Relaxed structures: Hf4NbC4

Biaxial strain was applied to Hf4NbC4 in the (001) plane. Positive strain is tensile. Indices refer to the conventional cell of the ordered crystal (I4/m). The atoms and the rest of the lattice relaxed, so that the only stress is the imposed one.

Hf4NbC4 (I4/m), relaxed in PBEsol (VASP):
{"group": "I4/m", "cell": {"a": 7.204, "c": 4.59}, "sites": [["C", "8h", 0.0961, 0.7048, 0], ["Hf", "8h", 0.1077, 0.6916, 0.5], ["Nb", "2a", 0, 0, 0]]}

Hf4NbC4 (I4/m), -1% biaxial strain in the (001) plane, relaxed in r2SCAN (VASP):
{"group": "I4/m", "cell": {"a": 7.183, "c": 4.648}, "sites": [["C", "8h", 0.0963, 0.7042, 0], ["Hf", "8h", 0.1076, 0.692, 0.5], ["Nb", "2a", 0, 0, 0]]}

Hf4NbC4 (I4/m), -1% biaxial strain in the (001) plane, relaxed in PBEsol (VASP):
{"group": "I4/m", "cell": {"a": 7.132, "c": 4.615}, "sites": [["C", "8h", 0.096, 0.7043, 0], ["Hf", "8h", 0.1067, 0.6931, 0.5], ["Nb", "2a", 0, 0, 0]]}

Hf4NbC4 (I4/m), -2% biaxial strain in the (001) plane, relaxed in r2SCAN (VASP):
{"group": "I4/m", "cell": {"a": 7.111, "c": 4.682}, "sites": [["C", "8h", 0.0962, 0.7038, 0], ["Hf", "8h", 0.1064, 0.6936, 0.5], ["Nb", "2a", 0, 0, 0]]}

Hf4NbC4 (I4/m), -2% biaxial strain in the (001) plane, relaxed in PBEsol (VASP):
{"group": "I4/m", "cell": {"a": 7.06, "c": 4.643}, "sites": [["C", "8h", 0.0959, 0.7039, 0], ["Hf", "8h", 0.1056, 0.6946, 0.5], ["Nb", "2a", 0, 0, 0]]}

Hf4NbC4 (I4/m), -3% biaxial strain in the (001) plane, relaxed in r2SCAN (VASP):
{"group": "I4/m", "cell": {"a": 7.038, "c": 4.715}, "sites": [["C", "8h", 0.0961, 0.7034, 0], ["Hf", "8h", 0.1053, 0.6953, 0.5], ["Nb", "2a", 0, 0, 0]]}

Hf4NbC4 (I4/m), -3% biaxial strain in the (001) plane, relaxed in PBEsol (VASP):
{"group": "I4/m", "cell": {"a": 6.988, "c": 4.671}, "sites": [["C", "8h", 0.0956, 0.7036, 0], ["Hf", "8h", 0.1046, 0.6962, 0.5], ["Nb", "2a", 0, 0, 0]]}

Hf4NbC4 (I4/m), -3% biaxial strain in the (001) plane, other dimensions held, relaxed in r2SCAN (VASP):
{"group": "I4/m", "cell": {"a": 7.038, "c": 4.616}, "sites": [["C", "8h", 0.0959, 0.7036, 0], ["Hf", "8h", 0.1054, 0.6951, 0.5], ["Nb", "2a", 0, 0, 0]]}

Hf4NbC4 (I4/m), -3% biaxial strain in the (001) plane, other dimensions held, relaxed in PBEsol (VASP):
{"group": "I4/m", "cell": {"a": 6.988, "c": 4.59}, "sites": [["C", "8h", 0.0956, 0.7036, 0], ["Hf", "8h", 0.1047, 0.6961, 0.5], ["Nb", "2a", 0, 0, 0]]}
